Relaxed structures: RuSbS

A uniaxial stress strained RuSbS along [010]. Positive strain is tensile. Indices refer to the conventional cell of the ordered crystal (P21/c). The atoms and the rest of the lattice relaxed, so that the only stress is the imposed one.

RuSbS (P21/c), -0.75% uniaxial strain along [010], relaxed in PBEsol (VASP):
{"group": "P2_1/c", "cell": {"a": 6.19, "b": 6.062, "c": 6.198, "beta": 111.92}, "sites": [["Ru", "4e", 0.2973, 0.5145, 0.8031], ["S", "4e", 0.353, 0.6336, 0.179], ["Sb", "4e", 0.1489, 0.1298, 0.8708]]}

RuSbS (P21/c), +0.75% uniaxial strain along [010], relaxed in PBEsol (VASP):
{"group": "P2_1/c", "cell": {"a": 6.164, "b": 6.154, "c": 6.172, "beta": 111.68}, "sites": [["Ru", "4e", 0.2972, 0.5143, 0.8031], ["S", "4e", 0.3525, 0.6346, 0.1794], ["Sb", "4e", 0.1492, 0.1308, 0.8705]]}

RuSbS (P21/c), +1.5% uniaxial strain along [010], relaxed in PBEsol (VASP):
{"group": "P2_1/c", "cell": {"a": 6.152, "b": 6.199, "c": 6.16, "beta": 111.56}, "sites": [["Ru", "4e", 0.2971, 0.514, 0.803], ["S", "4e", 0.3522, 0.635, 0.1796], ["Sb", "4e", 0.1493, 0.1312, 0.8703]]}

RuSbS (P21/c), +1.5% uniaxial strain along [010], other dimensions held, relaxed in PBEsol (VASP):
{"group": "P2_1/c", "cell": {"a": 6.177, "b": 6.199, "c": 6.185, "beta": 111.8}, "sites": [["Ru", "4e", 0.2972, 0.5141, 0.8029], ["S", "4e", 0.3525, 0.6347, 0.1791], ["Sb", "4e", 0.1493, 0.131, 0.8702]]}
